Monoclinic NaCd2GaSe3S from first principles

This crystal was modelled from NaCd2GaS4 (I-42m) by replacing 75% of the S by Se in an ordered pattern.

How was it computed?
The DFT code relaxed the cell in r2SCAN, with the DFT code's soft PAW datasets, plane waves to 500 eV, Gaussian smearing of 0.02 eV. That geometry also served for the hybrid HSE06. A copy was also relaxed with PBEsol.

Computing times, on virtual CPUs of a shared AMD EPYC server
Method | k-points | One run
r2SCAN | 6×6×6 | 2.6 min on 1 CPU
PBEsol | 6×6×6 | 88 s on 1 CPU
HSE06 | 3×3×3 | 81 s on 1 CPU
One run is the wall time to compute the 8-atom cell from scratch, at fixed geometry with those k-points, plus any analysis of its bands, orbitals and charges, which differs between methods.

The formation energy's elemental references include the S8 molecule.

Where are the atoms?
data_NaCd2GaSe3S
_symmetry_space_group_name_H-M 'Cm'
_symmetry_Int_Tables_number 8
_cell_length_a 8.92
_cell_length_b 8.835
_cell_length_c 6.982
_cell_angle_alpha 90
_cell_angle_beta 128.71
_cell_angle_gamma 90
loop_
_atom_site_label
_atom_site_fract_x
_atom_site_fract_y
_atom_site_fract_z
Na1 0.0223 0 0.0199
Se1 0.3744 0.2256 0.7561
Se2 0.8382 0 0.2352
S1 0.4043 0 0.2446
Ga1 0.4947 0 0.0026
Cd1 0.4958 0.245 0.4928

Na has 1 S at 2.72 and 3 Se at 2.82 to 2.84 Å; Cd has 1 S at 2.57 and 3 Se at 2.66 to 2.67 Å; Ga has 1 S at 2.28 and 3 Se at 2.40 to 2.41 Å.

What is known of its stability?
At 0 K, r2SCAN finds no imaginary vibration at the zone centre.

What does the calculation predict?
Property | r2SCAN | HSE06 | PBEsol
Band gap (eV) | 1.70 | 2.17 | 1.15
Formation energy (eV/atom) | −0.902 | n/a | −0.711
Volume per atom (Å³) | 26.83 | n/a | 26.36
Mean static permittivity | 8.9 | n/a | n/a
Bulk modulus (GPa) | n/a | n/a | 43
Harmonic-mean electron mass (m_e) | 0.165 | n/a | 0.131

In r2SCAN the gap is direct; the valence edge is mainly Se p; the conduction edge is mainly Cd s and Se s.